Relaxed structures from a DFT study of Zn on Al's site in AlN (P63mc)

They can include metastable forms, forms that only their symmetry keeps from distorting, and reference structures, such as a clean host or a free molecule. Many lattices were held, and may come from another functional.

A supercell with the defect (35 Al, 36 N and 1 Zn atoms, charge -1), relaxed in r2SCAN:
72
Lattice="9.3154 0 0 4.6577 8.0673 0 0 0 9.952" pbc="T T T"
Al 3.098 1.784 0.004
Al 6.217 1.784 0.004
Zn 9.315 1.793 0.03
Al 4.658 4.482 0.007
Al 7.774 4.48 0.004
Al 10.857 4.48 0.004
Al 6.214 7.182 0.004
Al 9.315 7.171 -0.001
Al 12.417 7.182 0.004
N 3.103 1.79 1.911
N 6.207 1.79 1.911
N 4.655 4.48 1.907
N 7.76 4.481 1.911
N 10.866 4.481 1.911
N 6.208 7.168 1.911
N 9.313 7.169 1.904
N 12.417 7.168 1.911
N 9.313 1.791 2.058
Al 1.548 0.898 2.507
Al 4.657 0.897 2.49
Al 7.766 0.898 2.507
Al 3.102 3.583 2.491
Al 6.213 3.584 2.491
Al 9.315 3.581 2.507
Al 4.657 6.278 2.491
Al 7.762 6.274 2.49
Al 10.868 6.274 2.49
N 1.569 0.89 4.411
N 4.66 0.896 4.391
N 7.751 0.89 4.411
N 3.109 3.588 4.391
N 6.211 3.588 4.391
N 9.318 3.604 4.411
N 4.66 6.275 4.391
N 7.767 6.278 4.39
N 10.868 6.278 4.39
Al 3.109 1.793 4.986
Al 6.207 1.793 4.986
Al 9.315 1.793 4.965
Al 4.658 4.482 4.985
Al 7.762 4.485 4.986
Al 10.869 4.485 4.986
Al 6.212 7.168 4.986
Al 9.315 7.171 4.986
Al 12.419 7.168 4.986
N 3.11 1.796 6.874
N 6.201 1.796 6.874
N 9.313 1.791 6.868
N 4.655 4.48 6.883
N 7.752 4.483 6.874
N 10.874 4.483 6.874
N 6.207 7.16 6.874
N 9.313 7.169 6.886
N 12.419 7.16 6.874
Al 1.553 0.896 7.478
Al 4.657 0.9 7.483
Al 7.761 0.896 7.478
Al 3.103 3.584 7.476
Al 6.212 3.584 7.476
Al 9.315 3.586 7.478
Al 4.657 6.276 7.476
Al 7.759 6.272 7.483
Al 10.871 6.272 7.483
N 1.647 0.845 9.33
N 7.673 0.845 9.33
N 9.318 3.694 9.33
N 4.66 0.903 9.376
N 3.109 3.589 9.374
N 6.211 3.589 9.374
N 4.66 6.274 9.374
N 7.761 6.274 9.376
N 10.874 6.274 9.376

A supercell with the defect (95 Al, 96 N and 1 Zn atoms, charge -1), relaxed in r2SCAN:
192
Lattice="12.4205 0 0 6.2102 10.7565 0 0 0 14.928" pbc="T T T"
Al 3.101 1.785 0.006
Al 6.21 1.794 0.011
Al 9.319 1.785 0.006
Zn 12.421 1.793 0.031
Al 4.655 4.48 0.009
Al 7.766 4.48 0.009
Al 10.876 4.483 0.006
Al 13.964 4.483 0.006
Al 6.21 7.174 0.009
Al 9.314 7.17 0.011
Al 12.42 7.167 0.005
Al 15.527 7.17 0.011
Al 7.768 9.867 0.006
Al 10.864 9.862 0.005
Al 13.976 9.862 0.005
Al 17.073 9.867 0.006
N 3.108 1.792 1.913
N 6.21 1.794 1.912
N 9.311 1.792 1.913
N 4.657 4.481 1.911
N 7.762 4.481 1.911
N 10.866 4.485 1.913
N 13.974 4.485 1.913
N 6.21 7.17 1.911
N 9.314 7.17 1.912
N 12.42 7.171 1.909
N 15.526 7.17 1.912
N 7.764 9.857 1.913
N 10.868 9.86 1.909
N 13.972 9.86 1.909
N 17.076 9.857 1.913
N 12.42 1.792 2.062
Al 1.549 0.898 2.506
Al 4.656 0.898 2.495
Al 7.765 0.898 2.495
Al 10.871 0.898 2.506
Al 3.1 3.583 2.494
Al 6.21 3.586 2.496
Al 9.32 3.583 2.494
Al 12.421 3.582 2.506
Al 4.658 6.275 2.496
Al 7.763 6.275 2.496
Al 10.868 6.272 2.495
Al 13.973 6.272 2.495
Al 6.21 8.969 2.494
Al 9.313 8.965 2.494
Al 12.42 8.964 2.492
Al 15.527 8.965 2.494
N 1.569 0.887 4.415
N 4.661 0.896 4.397
N 7.76 0.896 4.397
N 10.852 0.887 4.415
N 3.106 3.586 4.398
N 6.211 3.586 4.396
N 9.315 3.586 4.398
N 12.421 3.605 4.415
N 4.658 6.275 4.396
N 7.763 6.275 4.396
N 10.867 6.278 4.397
N 13.974 6.278 4.397
N 6.211 8.963 4.398
N 9.318 8.962 4.397
N 12.421 8.964 4.394
N 15.524 8.962 4.396
Al 3.108 1.792 4.986
Al 6.21 1.792 4.983
Al 9.312 1.792 4.986
Al 12.42 1.793 4.953
Al 4.657 4.482 4.983
Al 7.763 4.482 4.983
Al 10.867 4.485 4.986
Al 13.974 4.485 4.986
Al 6.21 7.171 4.983
Al 9.316 7.171 4.983
Al 12.42 7.171 4.982
Al 15.525 7.171 4.983
Al 7.765 9.858 4.986
Al 10.868 9.86 4.982
Al 13.973 9.86 4.982
Al 17.075 9.858 4.986
N 3.109 1.794 6.885
N 6.21 1.793 6.882
N 9.31 1.794 6.885
N 12.42 1.792 6.868
N 4.659 4.482 6.882
N 7.76 4.482 6.882
N 10.864 4.484 6.885
N 13.976 4.484 6.885
N 6.21 7.168 6.881
N 9.314 7.17 6.882
N 12.42 7.172 6.882
N 15.526 7.17 6.882
N 7.763 9.855 6.885
N 10.868 9.859 6.882
N 13.972 9.859 6.882
N 17.077 9.855 6.885
Al 1.55 0.898 7.462
Al 4.658 0.896 7.473
Al 7.762 0.896 7.472
Al 10.871 0.898 7.462
Al 3.107 3.586 7.471
Al 6.21 3.586 7.473
Al 9.314 3.586 7.471
Al 12.42 3.582 7.462
Al 4.658 6.275 7.472
Al 7.763 6.275 7.472
Al 10.868 6.275 7.472
Al 13.973 6.275 7.472
Al 6.21 8.962 7.471
Al 9.316 8.963 7.472
Al 12.42 8.964 7.474
Al 15.525 8.963 7.473
N 1.553 0.897 9.36
N 4.66 0.895 9.368
N 7.761 0.895 9.368
N 10.868 0.897 9.36
N 3.108 3.587 9.364
N 6.211 3.586 9.37
N 9.313 3.587 9.364
N 12.421 3.586 9.36
N 4.658 6.275 9.37
N 7.763 6.275 9.37
N 10.869 6.277 9.368
N 13.973 6.277 9.368
N 6.211 8.961 9.364
N 9.318 8.963 9.368
N 12.421 8.964 9.372
N 15.524 8.963 9.368
Al 3.104 1.793 9.956
Al 6.21 1.792 9.963
Al 9.316 1.793 9.956
Al 12.42 1.793 9.962
Al 4.657 4.481 9.963
Al 7.764 4.481 9.963
Al 10.868 4.481 9.956
Al 13.973 4.481 9.956
Al 6.21 7.172 9.963
Al 9.316 7.171 9.963
Al 12.42 7.17 9.964
Al 15.525 7.171 9.963
Al 7.762 9.861 9.956
Al 10.867 9.861 9.965
Al 13.974 9.861 9.965
Al 17.079 9.861 9.956
N 3.11 1.796 11.844
N 9.31 1.796 11.844
N 10.862 4.484 11.844
N 13.978 4.484 11.844
N 7.762 9.853 11.844
N 17.078 9.853 11.844
N 6.21 1.793 11.858
N 12.42 1.792 11.85
N 4.658 4.482 11.86
N 7.761 4.482 11.86
N 6.21 7.169 11.859
N 9.314 7.17 11.858
N 12.42 7.17 11.861
N 15.526 7.17 11.858
N 10.867 9.86 11.861
N 13.973 9.86 11.861
Al 3.101 3.583 12.45
Al 9.32 3.583 12.449
Al 6.21 8.969 12.449
Al 1.555 0.895 12.459
Al 4.654 0.9 12.454
Al 7.766 0.9 12.454
Al 10.865 0.895 12.459
Al 6.21 3.585 12.452
Al 12.42 3.588 12.459
Al 4.657 6.275 12.452
Al 7.763 6.275 12.452
Al 10.867 6.27 12.454
Al 13.974 6.27 12.454
Al 9.311 8.965 12.454
Al 12.42 8.964 12.454
Al 15.53 8.965 12.454
N 1.651 0.839 14.309
N 10.77 0.84 14.309
N 3.108 3.587 14.348
N 9.313 3.587 14.348
N 12.42 3.7 14.31
N 10.859 6.286 14.35
N 6.211 8.961 14.348
N 9.321 8.95 14.35
N 4.672 0.9 14.35
N 7.749 0.9 14.35
N 6.211 3.588 14.35
N 4.66 6.274 14.35
N 7.761 6.274 14.35
N 13.983 6.286 14.35
N 12.421 8.964 14.351
N 15.521 8.95 14.35

A supercell with the defect (35 Al, 36 N and 1 Zn atoms, charge -1), relaxed in HSE06 with r2SCAN's correction to the forces for the k-mesh:
72
Lattice="9.3133 0 0 4.6567 8.0656 0 0 0 9.9491" pbc="T T T"
Al 3.098 1.783 0.003
Al 6.215 1.783 0.003
Zn 9.314 1.793 0.028
Al 4.657 4.481 0.006
Al 7.773 4.48 0.003
Al 10.854 4.48 0.003
Al 6.214 7.18 0.003
Al 9.313 7.17 -0.001
Al 12.413 7.18 0.003
N 3.103 1.79 1.91
N 6.205 1.79 1.91
N 4.654 4.479 1.907
N 7.758 4.48 1.91
N 10.863 4.48 1.91
N 6.207 7.167 1.91
N 9.311 7.167 1.904
N 12.414 7.167 1.91
N 9.311 1.79 2.059
Al 1.548 0.898 2.507
Al 4.656 0.897 2.489
Al 7.765 0.898 2.507
Al 3.101 3.583 2.49
Al 6.212 3.583 2.49
Al 9.313 3.58 2.507
Al 4.656 6.277 2.49
Al 7.76 6.273 2.489
Al 10.866 6.273 2.489
N 1.569 0.89 4.411
N 4.659 0.896 4.389
N 7.749 0.89 4.411
N 3.108 3.588 4.389
N 6.21 3.588 4.39
N 9.316 3.604 4.411
N 4.659 6.274 4.39
N 7.765 6.277 4.389
N 10.866 6.277 4.389
Al 3.108 1.792 4.985
Al 6.205 1.792 4.985
Al 9.313 1.793 4.964
Al 4.657 4.481 4.983
Al 7.76 4.484 4.985
Al 10.867 4.484 4.985
Al 6.211 7.167 4.985
Al 9.313 7.17 4.985
Al 12.416 7.167 4.985
N 3.109 1.796 6.872
N 6.199 1.796 6.872
N 9.311 1.79 6.866
N 4.654 4.479 6.881
N 7.75 4.482 6.872
N 10.872 4.482 6.872
N 6.205 7.158 6.872
N 9.311 7.167 6.884
N 12.416 7.158 6.872
Al 1.554 0.895 7.475
Al 4.656 0.9 7.481
Al 7.759 0.895 7.475
Al 3.103 3.584 7.474
Al 6.21 3.583 7.474
Al 9.313 3.587 7.475
Al 4.656 6.275 7.474
Al 7.757 6.271 7.481
Al 10.869 6.271 7.481
N 1.65 0.844 9.327
N 7.669 0.844 9.327
N 9.316 3.696 9.327
N 4.659 0.903 9.373
N 3.109 3.588 9.371
N 6.209 3.588 9.371
N 4.659 6.273 9.371
N 7.76 6.273 9.374
N 10.872 6.273 9.374

A supercell with the defect (35 Al, 36 N and 1 Zn atoms, charge -1), relaxed in PBEsol with r2SCAN's correction to the forces for the k-mesh:
72
Lattice="9.3391 0 0 4.6695 8.0879 0 0 0 9.9644" pbc="T T T"
Al 3.105 1.79 0.003
Al 6.235 1.79 0.003
Zn 9.34 1.798 0.033
Al 4.67 4.494 0.006
Al 7.794 4.49 0.003
Al 10.885 4.49 0.003
Al 6.229 7.201 0.003
Al 12.45 7.201 0.003
N 3.111 1.795 1.914
N 6.222 1.795 1.914
N 4.667 4.491 1.911
N 7.779 4.492 1.914
N 10.893 4.492 1.914
N 6.224 7.186 1.914
N 9.336 7.187 1.908
N 12.449 7.186 1.914
N 9.336 1.795 2.056
Al 1.553 0.9 2.507
Al 4.669 0.899 2.492
Al 7.785 0.9 2.507
Al 3.11 3.592 2.493
Al 6.229 3.593 2.493
Al 9.339 3.59 2.507
Al 4.669 6.294 2.493
Al 7.781 6.29 2.492
Al 10.896 6.29 2.492
N 1.574 0.893 4.416
N 4.672 0.899 4.397
N 7.771 0.893 4.416
N 3.117 3.598 4.397
N 6.227 3.598 4.397
N 9.342 3.614 4.415
N 4.672 6.291 4.397
N 7.787 6.294 4.397
N 10.896 6.294 4.397
Al 3.117 1.797 4.991
Al 6.223 1.797 4.991
Al 9.339 1.798 4.967
Al 4.67 4.494 4.99
Al 7.781 4.497 4.991
Al 10.897 4.497 4.991
Al 6.228 7.187 4.991
Al 9.339 7.19 4.992
Al 12.45 7.187 4.991
N 3.117 1.8 6.884
N 6.217 1.8 6.884
N 9.336 1.795 6.872
N 4.667 4.491 6.893
N 7.772 4.494 6.884
N 10.901 4.494 6.884
N 6.222 7.178 6.884
N 9.336 7.187 6.896
N 12.45 7.178 6.884
Al 1.555 0.899 7.486
Al 4.669 0.902 7.492
Al 7.783 0.899 7.486
Al 3.111 3.593 7.485
Al 6.227 3.593 7.485
Al 9.339 3.593 7.486
Al 4.669 6.292 7.485
Al 7.778 6.288 7.492
Al 10.899 6.288 7.492
N 1.645 0.852 9.346
N 7.7 0.852 9.346
N 9.342 3.696 9.345
N 4.672 0.906 9.39
N 3.118 3.598 9.387
N 6.227 3.598 9.387
N 4.672 6.29 9.387
N 7.781 6.291 9.39
N 10.903 6.291 9.39
Al 9.339 7.19 9.963
